Monoclinic Pt3Ni3GeSi5 from first principles

The starting structure is that of NiSi (Pmmn), with 1/6 of the Si replaced by Ge and 1/2 of the Ni replaced by Pt in one ordered arrangement.

Method
PBEsol: plane-wave DFT (VASP), gave the structure
SevenNet-0: machine-learned potential, relaxed for itself

Computing times, on virtual CPUs of a shared server
Method | k-points | One run
PBEsol (VASP) | 7×10×4 | 2.9 min on 6 CPUs
SevenNet-0 | n/a | under 1 s on 1 CPU
One run is the wall time to compute the 12-atom cell from scratch, at fixed geometry with those k-points, plus any analysis of its bands, orbitals and charges, which differs between methods.

The density of states is a broadened average over interpolated bands, and can be 20% or more from the value at the Fermi level itself. The orbitals' densities at the program's own Fermi level add up to more than the PBEsol density of states. Two such values in three are over 10% too low, and some by half. The properties listed below are for a state with no moment on Ni. The k-mesh alone can make changes of about 3% in the density of states, so its trend here is hardly resolved.

Structure
The crystal is monoclinic (Pm). Its primitive cell in POSCAR format:
Pt3Ni3GeSi5
1.0
0 -0.0143 4.8904
-3.3405 0 0
0 -9.6615 -0.0002
Si Ni Ge Pt
5 3 1 3
Direct
0.8397 0 0.0068
0.8356 0 0.6497
0.154 0.5 0.485
0.845 0 0.3429
0.1617 0.5 0.174
0.3295 0 0.0181
0.6677 0.5 0.4881
0.3269 0 0.3337
0.1723 0.5 0.8462
0.6716 0.5 0.8303
0.3353 0 0.6462
0.6607 0.5 0.1789

Properties
Property | Method and value
Formation energy (eV/atom) | PBEsol gives −0.532, SevenNet-0 gives −0.482
Volume per atom (Å³) | PBEsol gives 13.15, SevenNet-0 gives 14.00
Density of states within 0.4 eV of E_F (states/eV per atom) | PBEsol gives 0.27

It has no band gap in PBEsol, and the states at the Fermi level are mainly Ni d and Pt d.

Stability
At 0 K, SevenNet-0 finds it unstable against strain.